Relaxed structures: Al2O3

Films of Al2O3 with (100) faces were cut to different thicknesses. Each has the bulk's composition, and bare surfaces. The in-plane lattice was held at the bulk's, and all atoms relaxed.

The (100) surface of Al2O3 (C2/m), 5.7 Å film, relaxed in LDA (Quantum ESPRESSO):
10
Lattice="5.5972 0 0 0 2.8981 0 0 0 16.9315" pbc="T T F"
O 1.567 1.449 6.531
O 3.977 1.449 6.531
Al 2.772 0 6.807
Al 5.571 1.449 7.304
O 5.571 0 8.3
O 2.772 0 8.631
Al 2.772 1.449 9.628
Al 5.571 0 10.124
O 1.178 1.449 10.4
O 4.366 1.449 10.4

The (100) surface of Al2O3 (C2/m), 11.4 Å film, relaxed in LDA (Quantum ESPRESSO):
20
Lattice="5.5972 0 0 0 2.8981 0 0 0 22.609" pbc="T T F"
O 1.561 1.449 6.539
O 3.988 1.449 6.558
Al 2.772 0 6.792
Al 5.578 1.449 7.361
O 5.591 0 8.371
O 2.753 0 8.604
Al 2.785 1.449 9.576
Al 5.519 0 10.238
O 1.227 1.449 10.428
O 4.344 1.449 10.355
O 0.092 0 12.181
O 2.572 0 12.254
Al 1.398 1.449 12.371
Al 4.132 0 13.033
O 4.164 1.449 14.005
O 1.325 1.449 14.238
Al 1.339 0 15.248
Al 4.145 1.449 15.817
O 2.928 0 16.051
O 5.355 0 16.07

The (100) surface of Al2O3 (C2/m), 17.0 Å film, relaxed in LDA (Quantum ESPRESSO):
30
Lattice="5.5972 0 0 0 2.8981 0 0 0 28.2866" pbc="T T F"
O 1.561 1.449 6.534
O 3.989 1.449 6.557
Al 2.771 0 6.786
Al 5.579 1.449 7.362
O 5.596 0 8.372
O 2.748 0 8.597
Al 2.785 1.449 9.566
Al 5.509 0 10.242
O 4.345 1.449 10.339
O 1.234 1.449 10.434
O 0.083 0 12.184
O 2.59 0 12.284
Al 1.406 1.449 12.356
Al 4.143 0 13.096
O 4.187 1.449 14.08
O 1.303 1.449 14.206
Al 1.348 0 15.191
Al 4.085 1.449 15.931
O 2.901 0 16.003
O 5.408 0 16.102
O 1.146 1.449 17.947
O 4.257 1.449 17.853
Al 5.579 0 18.044
Al 2.706 1.449 18.721
O 2.742 0 19.689
O 5.492 0 19.915
Al 5.509 1.449 20.925
Al 2.719 0 21.5
O 1.501 1.449 21.73
O 3.93 1.449 21.753

The (100) surface of Al2O3 (C2/m), 22.7 Å film, relaxed in LDA (Quantum ESPRESSO):
40
Lattice="5.5972 0 0 0 2.8981 0 0 0 33.9641" pbc="T T F"
O 1.557 1.449 6.529
O 3.985 1.449 6.553
Al 2.767 0 6.782
Al 5.575 1.449 7.358
O 5.592 0 8.368
O 2.744 0 8.593
Al 2.781 1.449 9.561
Al 5.505 0 10.238
O 4.341 1.449 10.334
O 1.231 1.449 10.43
O 0.079 0 12.181
O 2.589 0 12.284
Al 1.403 1.449 12.351
Al 4.142 0 13.098
O 4.19 1.449 14.083
O 1.298 1.449 14.2
Al 1.346 0 15.182
Al 4.073 1.449 15.936
O 2.899 0 15.989
O 5.413 0 16.108
O 4.249 1.449 17.856
Al 5.589 0 18.028
O 1.166 1.449 17.975
Al 2.719 1.449 18.782
O 2.767 0 19.764
O 5.472 0 19.881
Al 5.52 1.449 20.866
Al 2.662 0 21.613
O 1.476 1.449 21.68
O 3.985 1.449 21.783
O 2.834 0 23.534
O 5.321 0 23.631
Al 4.157 1.449 23.726
Al 1.283 0 24.403
O 1.321 1.449 25.372
O 4.07 1.449 25.596
Al 4.087 0 26.606
Al 1.298 1.449 27.182
O 0.08 0 27.411
O 2.508 0 27.435
